Relaxed structures: CuPS3

Hydrostatic pressure was applied to CuPS3. The atoms and the lattice relaxed at each pressure.

CuPS3 (P42/mnm), relaxed in PBEsol+U (VASP):
{"group": "P4_2/mnm", "cell": {"a": 5.258, "c": 14.835}, "sites": [["Cu", "4d", 0, 0.5, 0.25], ["P", "4e", 0, 0, 0.0956], ["S", "4f", 0.2119, 0.2119, 0], ["S", "8j", 0.236, 0.764, 0.1632]]}

CuPS3 (P42/mnm), relaxed in SCAN+rVV10 (VASP):
{"group": "P4_2/mnm", "cell": {"a": 5.227, "c": 14.843}, "sites": [["Cu", "4d", 0, 0.5, 0.25], ["P", "4e", 0, 0, 0.0952], ["S", "4f", 0.212, 0.212, 0], ["S", "8j", 0.2369, 0.7631, 0.162]]}

CuPS3 (P42/mnm), relaxed in LDA (CP2K):
{"group": "P4_2/mnm", "cell": {"a": 5.119, "c": 14.797}, "sites": [["Cu", "4d", 0, 0.5, 0.25], ["P", "4e", 0, 0, 0.095], ["S", "4f", 0.2177, 0.2177, 0], ["S", "8j", 0.2437, 0.7563, 0.1615]]}

CuPS3 (P42/mnm), at 2 GPa, relaxed in r2SCAN (our DFT code):
{"group": "P4_2/mnm", "cell": {"a": 5.147, "c": 14.935}, "sites": [["Cu", "4d", 0, 0.5, 0.25], ["P", "4e", 0, 0, 0.0945], ["S", "4f", 0.2163, 0.2163, 0], ["S", "8j", 0.2417, 0.7582, 0.1606]]}

CuPS3 (P42/mnm), at 2 GPa, relaxed in r2SCAN+D4 (our DFT code):
{"group": "P4_2/mnm", "cell": {"a": 5.077, "c": 14.943}, "sites": [["Cu", "4d", 0, 0.5, 0.25], ["P", "4e", 0, 0, 0.0941], ["S", "4f", 0.2194, 0.2194, 0], ["S", "8j", 0.2455, 0.7545, 0.1594]]}

CuPS3 (P42/mnm), at 2 GPa, relaxed in HSE06 (our DFT code):
{"group": "P4_2/mnm", "cell": {"a": 5.222, "c": 14.951}, "sites": [["Cu", "4d", 0, 0.5, 0.25], ["P", "4e", 0, 0, 0.0942], ["S", "4f", 0.2116, 0.2116, 0], ["S", "8j", 0.2369, 0.7631, 0.1599]]}

CuPS3 (P42/mnm), at 2 GPa, relaxed in LDA (CP2K):
{"group": "P4_2/mnm", "cell": {"a": 4.98, "c": 14.797}, "sites": [["Cu", "4d", 0, 0.5, 0.25], ["P", "4e", 0, 0, 0.0941], ["S", "4f", 0.2242, 0.2242, 0], ["S", "8j", 0.2482, 0.2482, 0.341]]}

CuPS3 (P42/mnm), at 4 GPa, relaxed in r2SCAN (our DFT code):
{"group": "P4_2/mnm", "cell": {"a": 5.021, "c": 14.939}, "sites": [["Cu", "4d", 0, 0.5, 0.25], ["P", "4e", 0, 0, 0.0938], ["S", "4f", 0.2219, 0.2219, 0], ["S", "8j", 0.2486, 0.7514, 0.1585]]}

CuPS3 (P42/mnm), at 4 GPa, relaxed in r2SCAN+D4 (our DFT code):
{"group": "P4_2/mnm", "cell": {"a": 4.964, "c": 14.935}, "sites": [["Cu", "4d", 0, 0.5, 0.25], ["P", "4e", 0, 0, 0.0934], ["S", "4f", 0.2245, 0.2245, 0], ["S", "8j", 0.2482, 0.2482, 0.3424]]}

CuPS3 (P42/mnm), at 4 GPa, relaxed in HSE06 (our DFT code):
{"group": "P4_2/mnm", "cell": {"a": 5.065, "c": 14.99}, "sites": [["Cu", "4d", 0, 0.5, 0.25], ["P", "4e", 0, 0, 0.0932], ["S", "4f", 0.2185, 0.2185, 0], ["S", "8j", 0.2452, 0.7548, 0.1574]]}

CuPS3 (P42/mnm), at 4 GPa, relaxed in LDA (CP2K):
{"group": "P4_2/mnm", "cell": {"a": 4.875, "c": 14.777}, "sites": [["Cu", "4d", 0, 0.5, 0.25], ["P", "4e", 0, 0, 0.0936], ["S", "4f", 0.2292, 0.2292, 0], ["S", "8j", 0.2417, 0.2417, 0.3429]]}

CuPS3 (P42/mnm), at 6 GPa, relaxed in r2SCAN (our DFT code):
{"group": "P4_2/mnm", "cell": {"a": 4.924, "c": 14.923}, "sites": [["Cu", "4d", 0, 0.5, 0.25], ["P", "4e", 0, 0, 0.0933], ["S", "4f", 0.2263, 0.2263, 0], ["S", "8j", 0.2459, 0.2459, 0.343]]}

CuPS3 (P42/mnm), at 6 GPa, relaxed in PBEsol (our DFT code):
{"group": "P4_2/mnm", "cell": {"a": 4.842, "c": 14.801}, "sites": [["Cu", "4d", 0, 0.5, 0.25], ["P", "4e", 0, 0, 0.0933], ["S", "4f", 0.2321, 0.2321, 0], ["S", "8j", 0.2377, 0.2377, 0.3441]]}

CuPS3 (P42/mnm), at 6 GPa, relaxed in r2SCAN+D4 (our DFT code):
{"group": "P4_2/mnm", "cell": {"a": 4.877, "c": 14.909}, "sites": [["Cu", "4d", 0, 0.5, 0.25], ["P", "4e", 0, 0, 0.093], ["S", "4f", 0.2286, 0.2286, 0], ["S", "8j", 0.2431, 0.2431, 0.3437]]}

CuPS3 (P42/mnm), at 6 GPa, relaxed in HSE06 (our DFT code):
{"group": "P4_2/mnm", "cell": {"a": 4.946, "c": 15.003}, "sites": [["Cu", "4d", 0, 0.5, 0.25], ["P", "4e", 0, 0, 0.0925], ["S", "4f", 0.2239, 0.2239, 0], ["S", "8j", 0.2483, 0.2483, 0.3444]]}

CuPS3 (P42/mnm), at 6 GPa, relaxed in LDA (CP2K):
{"group": "P4_2/mnm", "cell": {"a": 4.795, "c": 14.74}, "sites": [["Cu", "4d", 0, 0.5, 0.25], ["P", "4e", 0, 0, 0.0932], ["S", "4f", 0.2331, 0.2331, 0], ["S", "8j", 0.2365, 0.2365, 0.3443]]}

CuPS3 (P42/mnm), at 8 GPa, relaxed in r2SCAN (our DFT code) (doubtful: two programs disagree under PBEsol):
{"group": "P4_2/mnm", "cell": {"a": 4.848, "c": 14.894}, "sites": [["Cu", "4d", 0, 0.5, 0.25], ["P", "4e", 0, 0, 0.0929], ["S", "4f", 0.2299, 0.2299, 0], ["S", "8j", 0.2413, 0.2413, 0.3442]]}

CuPS3 (P42/mnm), at 8 GPa, relaxed in PBEsol (our DFT code) (doubtful: two programs disagree under PBEsol):
{"group": "P4_2/mnm", "cell": {"a": 4.766, "c": 14.762}, "sites": [["Cu", "4d", 0, 0.5, 0.25], ["P", "4e", 0, 0, 0.093], ["S", "4f", 0.2358, 0.2358, 0], ["S", "8j", 0.2326, 0.2326, 0.3454]]}

CuPS3 (P42/mnm), at 8 GPa, relaxed in PBEsol+U (VASP):
{"group": "P4_2/mnm", "cell": {"a": 4.748, "c": 14.855}, "sites": [["Cu", "4d", 0, 0.5, 0.25], ["P", "4e", 0, 0, 0.0925], ["S", "4f", 0.2357, 0.2357, 0], ["S", "8j", 0.2339, 0.2339, 0.3457]]}

CuPS3 (P42/mnm), at 8 GPa, relaxed in r2SCAN+D4 (our DFT code):
{"group": "P4_2/mnm", "cell": {"a": 4.807, "c": 14.874}, "sites": [["Cu", "4d", 0, 0.5, 0.25], ["P", "4e", 0, 0, 0.0927], ["S", "4f", 0.2319, 0.2319, 0], ["S", "8j", 0.2388, 0.2388, 0.3448]]}

CuPS3 (P42/mnm), at 8 GPa, relaxed in SCAN+rVV10 (VASP):
{"group": "P4_2/mnm", "cell": {"a": 4.808, "c": 14.797}, "sites": [["Cu", "4d", 0, 0.5, 0.25], ["P", "4e", 0, 0, 0.0928], ["S", "4f", 0.2309, 0.2309, 0], ["S", "8j", 0.2397, 0.2397, 0.3447]]}

CuPS3 (P42/mnm), at 8 GPa, relaxed in HSE06 (our DFT code):
{"group": "P4_2/mnm", "cell": {"a": 4.855, "c": 14.992}, "sites": [["Cu", "4d", 0, 0.5, 0.25], ["P", "4e", 0, 0, 0.0921], ["S", "4f", 0.2281, 0.2281, 0], ["S", "8j", 0.2429, 0.2429, 0.3457]]}

CuPS3 (P42/mnm), at 8 GPa, relaxed in LDA (CP2K):
{"group": "P4_2/mnm", "cell": {"a": 4.731, "c": 14.693}, "sites": [["Cu", "4d", 0, 0.5, 0.25], ["P", "4e", 0, 0, 0.093], ["S", "4f", 0.2363, 0.2363, 0], ["S", "8j", 0.2322, 0.2322, 0.3454]]}
